Orthorhombic HfTaB4 from first principles

This crystal was modelled from HfB2 (P6/mmm) by replacing 50% of the Hf by Ta in an ordered pattern.

Structure relaxed by PBEsol in the program VASP. Relaxed separately: the machine-learned potential PET-OMat-S.

Computing times, on virtual CPUs of a shared server
Method | k-points | One run
PBEsol (VASP) | 12×12×12 | not given
r2SCAN (GPAW) | 12×12×12 | 3.9 min on 8 CPUs
PET-OMat-S | n/a | under 1 s on 1 CPU
One run is the wall time to compute the 6-atom cell from scratch, at fixed geometry with those k-points, plus any analysis of its bands, orbitals and charges, which differs between methods.

The plasma energy is the unscreened one, from the bands' slopes on the Fermi surface, which was sampled on a fine grid of its own, and not on the k-mesh. It is not the plasmon's energy, which is shifted by transitions between bands. Among metals that have been measured, Drude fits to optical data mostly come within 10% of such values for simple and noble metals. They are up to about 40% lower for transition metals and their compounds, and lower still for strongly correlated ones. The mean over directions is a root mean square. Spin-orbit coupling can matter with Hf and Ta: in tests on metals with 5d elements, it lowered the plasma energy by 5% typically and 17% at most. The product ρλ of resistivity and mean free path follows from the Fermi surface alone, which was sampled on a fine grid of its own, and not on the k-mesh. It assumes one mean free path λ for all electrons, and gives neither ρ nor λ by itself. The smaller it is, the less resistivity a thin film's or wire's surfaces add. As a guide to real films it is rough: among metals that have been measured, fits to resistivity against thickness match it for some, and are larger for most, at times tenfold. The mean over directions is a harmonic one. Spin-orbit coupling can matter with Hf and Ta: in tests on W and Pt, it raised ρλ by 10 to 25%.

The crystal is orthorhombic (Immm). Its primitive cell in POSCAR format:
HfTaB4
1.0
3.1107 0 0
-1.5553 2.6879 3.3553
-1.5553 -2.6879 3.3553
B Ta Hf
4 1 1
Direct
0.2502 0.5837 0.9167
0.7498 0.0833 0.4163
0.7498 0.4163 0.0833
0.2502 0.9167 0.5837
0 0 0
0.5 0.5 0.5

Property | PBEsol | PET-OMat-S
Formation energy (eV/atom) | −0.912 | −0.851
Volume per atom (Å³) | 9.35 | 9.54
Drude plasma energy (mean over directions), in eV | 7.14 | n/a
Resistivity times mean free path, ρλ (mean over directions), in 10⁻¹⁶ Ω m² | 9.23 | n/a

It has no band gap in PBEsol, and the states at the Fermi level are mainly Ta d and Hf d.

At 0 K, PBEsol finds no imaginary vibration at the zone centre. Its PBEsol energy of mixing from HfB2 and TaB2 in the P6/mmm structure is −11 meV/atom.